Relaxed structures: InGaAs2

One point defect at a time was put into InGaAs2: As vacancy (site 6 of 6); In vacancy (site 3 of 3). The perfect cell has 36 atoms. Its lattice was held, and the atoms relaxed.

A neutral As vacancy (site 6 of 6) in InGaAs2 (P3m1), 36-atom cell, relaxed in PBEsol (VASP):
{"group": "P31m", "cell": {"a": 7.173, "c": 20.569}, "sites": [["As", "1a", 0, 0, 0.3703], ["As", "1a", 0, 0, 0.72], ["As", "2b", "1/3", "2/3", 0.0412], ["As", "2b", "1/3", "2/3", 0.3603], ["As", "2b", "1/3", "2/3", 0.7257], ["As", "3c", 0, 0.6606, 0.5442], ["As", "3c", 0, 0.6736, 0.8851], ["As", "3c", 0, 0.7047, 0.2024], ["Ga", "1a", 0, 0, 0.8405], ["Ga", "2b", "1/3", "2/3", 0.8477], ["Ga", "3c", 0, 0.6712, 0.0072], ["Ga", "3c", 0, 0.6783, 0.3234], ["In", "1a", 0, 0, 0.1108], ["In", "1a", 0, 0, 0.4996], ["In", "2b", "1/3", "2/3", 0.1699], ["In", "2b", "1/3", "2/3", 0.491], ["In", "3c", 0, 0.6618, 0.6739]]}

A neutral In vacancy (site 3 of 3) in InGaAs2 (P3m1), 36-atom cell, spin-polarized, relaxed in PBEsol (VASP):
{"group": "P31m", "cell": {"a": 7.173, "c": 20.569}, "sites": [["As", "1a", 0, 0, 0.0473], ["As", "1a", 0, 0, 0.3693], ["As", "1a", 0, 0, 0.7197], ["As", "2b", "1/3", "2/3", 0.0385], ["As", "2b", "1/3", "2/3", 0.3606], ["As", "2b", "1/3", "2/3", 0.7219], ["As", "3c", 0, 0.662, 0.5429], ["As", "3c", 0, 0.6686, 0.8805], ["As", "3c", 0, 0.7331, 0.2036], ["Ga", "1a", 0, 0, 0.841], ["Ga", "2b", "1/3", "2/3", 0.8433], ["Ga", "3c", 0, 0.6744, 0.0033], ["Ga", "3c", 0, 0.6756, 0.3224], ["In", "1a", 0, 0, 0.497], ["In", "2b", "1/3", "2/3", 0.1693], ["In", "2b", "1/3", "2/3", 0.4898], ["In", "3c", 0, 0.6644, 0.6712]]}
